Computed properties of ZrPtIn (F-43m)

The starting structure is a calculated one from the Alexandria database (agm002194377).

r2SCAN: meta-GGA DFT (our DFT code), gave the structure
HSE06: hybrid DFT (our DFT code), at the r2SCAN geometry
PBEsol: plane-wave DFT (our DFT code), relaxed for itself
r2SCAN+SOC: meta-GGA DFT (our DFT code), at the r2SCAN geometry

Computing times, on virtual CPUs of a shared Intel Xeon server
Method | k-points | One run
r2SCAN (our DFT code) | 9×9×9 | 30 s on 1 CPU
r2SCAN (VASP) | 9×9×9 | not given
PBEsol (our DFT code) | 9×9×9 | 26 s on 1 CPU
r2SCAN+SOC (our DFT code) | 9×9×9 | 58 s on 1 CPU
HSE06 (our DFT code) | 9×9×9 | 63 s on 4 CPUs
One run is the wall time to compute the 3-atom cell from scratch, at fixed geometry with those k-points, plus any analysis of its bands, orbitals and charges, which differs between methods.

The Fermi velocity is from interpolated bands, which at times puts it 10 to 20% too low. HSE06 tends to make a metal's bands too wide and its moments too large, so a GGA is often nearer to measurement. The density of states is a broadened average over interpolated bands, and can be 20% or more from the value at the Fermi level itself.

The crystal is cubic (F-43m). Its primitive cell in extended XYZ format, in Å:
3
Lattice="0 3.2051 3.2051 3.2051 0 3.2051 3.2051 3.2051 0" pbc="T T T"
Zr 0 0 0
In 3.205 3.205 3.205
Pt 4.808 4.808 4.808

At 0 K, PBEsol finds no imaginary vibration at the zone centre.

Formation energy (eV/atom): r2SCAN gives −0.861, PBEsol gives −0.723
Volume per atom (Å³): r2SCAN gives 21.95, PBEsol gives 21.49
Bulk modulus (GPa): PBEsol gives 134
Density of states at E_F (states/eV per atom): r2SCAN gives 1.92, HSE06 gives 1.72, PBEsol gives 1.93, r2SCAN+SOC gives 1.69
Highest phonon at Γ (cm⁻¹): PBEsol gives 176
Mean Fermi velocity (10⁵ m/s): r2SCAN gives 1.6, HSE06 gives 1.8, PBEsol gives 1.6, r2SCAN+SOC gives 1.6

It has no band gap in r2SCAN. It has none in HSE06 either.